Relaxed structures: LiCoO2

Films of LiCoO2 with (11-20) faces were cut to different thicknesses. Each has the bulk's composition, and bare surfaces. Indices refer to the conventional cell of the ordered crystal (R-3m). The in-plane lattice was held at the bulk's, and all atoms relaxed.

The (11-20) surface of LiCoO2 (R-3m), 4.2 Å film, relaxed in PBEsol (Quantum ESPRESSO):
12
Lattice="4.884 0.0027 0 -1.6243 4.596 0 0 0 15.8151" pbc="T T F"
Li -0.812 2.298 6.514
O 1.039 1.111 6.57
O 2.221 3.487 6.57
Co 2.442 0.001 6.662
Li 0 0 7.908
O 3.182 1.215 7.908
Co 1.63 2.299 7.908
O 0.077 3.384 7.908
Co 2.442 0.001 9.153
O 1.039 1.111 9.245
O 2.221 3.487 9.245
Li -0.812 2.298 9.301

The (11-20) surface of LiCoO2 (R-3m), 4.2 Å film, relaxed in RPBE (SIESTA):
12
Lattice="5.0292 0.0143 0 -1.6618 4.7021 0 0 0 15.8151" pbc="T T F"
O 1.085 1.139 6.53
Li -0.831 2.351 6.473
O 2.283 3.578 6.53
Co 2.515 0.007 6.632
Li 0 0 7.908
O 3.28 1.249 7.908
Co 1.684 2.358 7.908
O 0.087 3.467 7.908
Co 2.515 0.007 9.183
O 1.085 1.139 9.285
Li -0.831 2.351 9.343
O 2.283 3.578 9.285

The (11-20) surface of LiCoO2 (R-3m), 5.6 Å film, relaxed in PBEsol (Quantum ESPRESSO):
16
Lattice="4.884 0.0027 0 -1.6243 4.596 0 0 0 17.2227" pbc="T T F"
Co 2.442 0.001 6.608
O 1 1.137 6.57
Li -0.812 2.298 6.606
O 2.26 3.462 6.57
Li 0 0 7.767
O 3.109 1.153 7.88
Co 1.63 2.299 7.865
O 0.151 3.445 7.88
O 0.963 1.147 9.343
O 2.297 3.451 9.343
Co 2.442 0.001 9.358
Li -0.812 2.298 9.456
Li 0 0 10.617
Co 1.63 2.299 10.615
O 3.072 1.164 10.653
O 0.187 3.435 10.653

The (11-20) surface of LiCoO2 (R-3m), 5.6 Å film, relaxed in RPBE (SIESTA):
16
Lattice="5.0292 0.0143 0 -1.6618 4.7021 0 0 0 17.2227" pbc="T T F"
O 1.044 1.158 6.515
Li -0.831 2.351 6.546
O 2.324 3.558 6.515
Co 2.515 0.007 6.57
Li 0 0 7.765
Co 1.684 2.358 7.832
O 3.209 1.197 7.861
O 0.158 3.519 7.861
Co 2.515 0.007 9.39
O 0.989 1.168 9.361
O 2.378 3.548 9.361
Li -0.831 2.351 9.458
Li 0 0 10.677
O 3.155 1.207 10.707
Co 1.684 2.358 10.653
O 0.213 3.51 10.707

The (11-20) surface of LiCoO2 (R-3m), 7.0 Å film, relaxed in PBEsol (Quantum ESPRESSO):
20
Lattice="4.884 0.0027 0 -1.6243 4.596 0 0 0 18.6303" pbc="T T F"
Co 2.442 0.001 6.589
O 0.991 1.135 6.576
Li -0.812 2.298 6.598
O 2.268 3.464 6.576
Li 0 0 7.849
O 3.102 1.134 7.91
Co 1.63 2.299 7.862
O 0.157 3.464 7.91
Co 2.442 0.001 9.315
O 0.955 1.185 9.315
Li -0.812 2.298 9.315
O 2.304 3.414 9.315
O 3.102 1.134 10.721
O 0.157 3.464 10.721
Li 0 0 10.781
Co 1.63 2.299 10.769
Co 2.442 0.001 12.042
Li -0.812 2.298 12.032
O 0.991 1.135 12.054
O 2.268 3.464 12.054

The (11-20) surface of LiCoO2 (R-3m), 7.0 Å film, relaxed in RPBE (SIESTA):
20
Lattice="5.0292 0.0143 0 -1.6618 4.7021 0 0 0 18.6303" pbc="T T F"
Co 2.515 0.007 6.533
O 1.036 1.159 6.507
Li -0.831 2.351 6.527
O 2.331 3.557 6.507
Li 0 0 7.827
Co 1.684 2.358 7.82
O 3.204 1.177 7.878
O 0.163 3.54 7.878
Co 2.515 0.007 9.315
O 0.994 1.215 9.315
Li -0.831 2.351 9.315
O 2.373 3.501 9.315
Li 0 0 10.803
O 3.204 1.177 10.752
Co 1.684 2.358 10.81
O 0.163 3.54 10.752
Co 2.515 0.007 12.097
O 1.036 1.159 12.124
Li -0.831 2.351 12.103
O 2.331 3.557 12.124

The (11-20) surface of LiCoO2 (R-3m), 8.4 Å film, relaxed in PBEsol (Quantum ESPRESSO):
24
Lattice="4.884 0.0027 0 -1.6243 4.596 0 0 0 20.0378" pbc="T T F"
Co 2.442 0.001 6.592
O 0.992 1.139 6.576
Li -0.812 2.298 6.614
O 2.267 3.459 6.576
Li 0 0 7.809
O 3.106 1.135 7.9
Co 1.63 2.299 7.861
O 0.154 3.464 7.9
Co 2.442 0.001 9.316
O 0.959 1.193 9.333
O 2.3 3.406 9.333
Li -0.812 2.298 9.4
Li 0 0 10.638
O 3.112 1.108 10.705
Co 1.63 2.299 10.722
O 0.147 3.491 10.705
O 0.966 1.166 12.138
O 2.294 3.433 12.138
Co 2.442 0.001 12.176
Li -0.812 2.298 12.229
Li 0 0 13.424
Co 1.63 2.299 13.446
O 3.08 1.161 13.462
O 0.18 3.437 13.462

The (11-20) surface of LiCoO2 (R-3m), 8.4 Å film, relaxed in RPBE (SIESTA):
24
Lattice="5.0292 0.0143 0 -1.6618 4.7021 0 0 0 20.0378" pbc="T T F"
Co 2.515 0.007 6.522
O 1.037 1.162 6.49
Li -0.831 2.351 6.525
O 2.331 3.554 6.49
Li 0 0 7.771
Co 1.684 2.358 7.8
O 3.21 1.177 7.854
O 0.157 3.539 7.854
Co 2.515 0.007 9.303
O 0.997 1.223 9.316
O 2.371 3.493 9.316
Li -0.831 2.351 9.378
Li 0 0 10.659
O 3.202 1.142 10.722
Co 1.684 2.358 10.735
O 0.166 3.574 10.722
Co 2.515 0.007 12.238
O 0.988 1.188 12.184
O 2.379 3.528 12.184
Li -0.831 2.351 12.267
Li 0 0 13.513
O 3.162 1.203 13.547
Co 1.684 2.358 13.516
O 0.206 3.513 13.547
